Relaxed structures: Fe6SnSi

In Fe6SnSi, the spins of the Fe atoms were started parallel, alternating in sign from one plane of Fe to the next, or absent. Indices refer to the conventional cell of the ordered crystal (P4/mmm). On the cubic axes of the simpler crystal in which Si and Sn aren't told apart, (100) is of the type {110}. The atoms, the lattice and the sizes of the moments relaxed in each state.

Fe6SnSi (P4/mmm), spins ferromagnetic, relaxed in PBEsol (VASP) (doubtful):
{"group": "P4/mmm", "cell": {"a": 3.958, "c": 6.003}, "sites": [["Fe", "1a", 0, 0, 0], ["Fe", "1d", 0.5, 0.5, 0.5], ["Fe", "4i", 0, 0.5, 0.2277], ["Si", "1c", 0.5, 0.5, 0], ["Sn", "1b", 0, 0, 0.5]]}

Fe6SnSi (P4/mmm), spins ferromagnetic, relaxed in r2SCAN-L (VASP):
{"group": "P4/mmm", "cell": {"a": 4.021, "c": 6.062}, "sites": [["Fe", "1a", 0, 0, 0], ["Fe", "1d", 0.5, 0.5, 0.5], ["Fe", "4i", 0, 0.5, 0.2279], ["Si", "1c", 0.5, 0.5, 0], ["Sn", "1b", 0, 0, 0.5]]}

Fe6SnSi (started in P4/mmm), spins alternating (100) planes, relaxed in PBEsol (VASP):
{"group": "Pmmm", "cell": {"a": 3.826, "b": 3.887, "c": 6.232}, "sites": [["Fe", "1a", 0, 0, 0], ["Fe", "1h", 0.5, 0.5, 0.5], ["Fe", "2r", 0, 0.5, 0.2233], ["Fe", "2s", 0.5, 0, 0.219], ["Si", "1f", 0.5, 0.5, 0], ["Sn", "1c", 0, 0, 0.5]]}

Fe6SnSi (started in P4/mmm), spins alternating (100) planes, relaxed in r2SCAN (GPAW) (doubtful):
{"group": "Pmmm", "cell": {"a": 3.986, "b": 4.162, "c": 6.16}, "sites": [["Fe", "1a", 0, 0, 0], ["Fe", "1h", 0.5, 0.5, 0.5], ["Fe", "2r", 0, 0.5, 0.2312], ["Fe", "2s", 0.5, 0, 0.2236], ["Si", "1f", 0.5, 0.5, 0], ["Sn", "1c", 0, 0, 0.5]]}

Fe6SnSi (P4/mmm), no spin, relaxed in PBEsol (VASP) (doubtful):
{"group": "P4/mmm", "cell": {"a": 3.645, "c": 6.752}, "sites": [["Fe", "1a", 0, 0, 0], ["Fe", "1d", 0.5, 0.5, 0.5], ["Fe", "4i", 0, 0.5, 0.2262], ["Si", "1c", 0.5, 0.5, 0], ["Sn", "1b", 0, 0, 0.5]]}

Fe6SnSi (P4/mmm), no spin, relaxed in r2SCAN (GPAW) (doubtful: it relaxed to a cell whose proportions differ from the given one's by over 8%):
{"group": "P4/mmm", "cell": {"a": 3.768, "c": 6.457}, "sites": [["Fe", "1a", 0, 0, 0], ["Fe", "1d", 0.5, 0.5, 0.5], ["Fe", "4i", 0, 0.5, 0.2196], ["Si", "1c", 0.5, 0.5, 0], ["Sn", "1b", 0, 0, 0.5]]}

Fe6SnSi (P4/mmm), no spin, relaxed in r2SCAN-L (VASP):
{"group": "P4/mmm", "cell": {"a": 3.729, "c": 6.589}, "sites": [["Fe", "1a", 0, 0, 0], ["Fe", "1d", 0.5, 0.5, 0.5], ["Fe", "4i", 0, 0.5, 0.2212], ["Si", "1c", 0.5, 0.5, 0], ["Sn", "1b", 0, 0, 0.5]]}
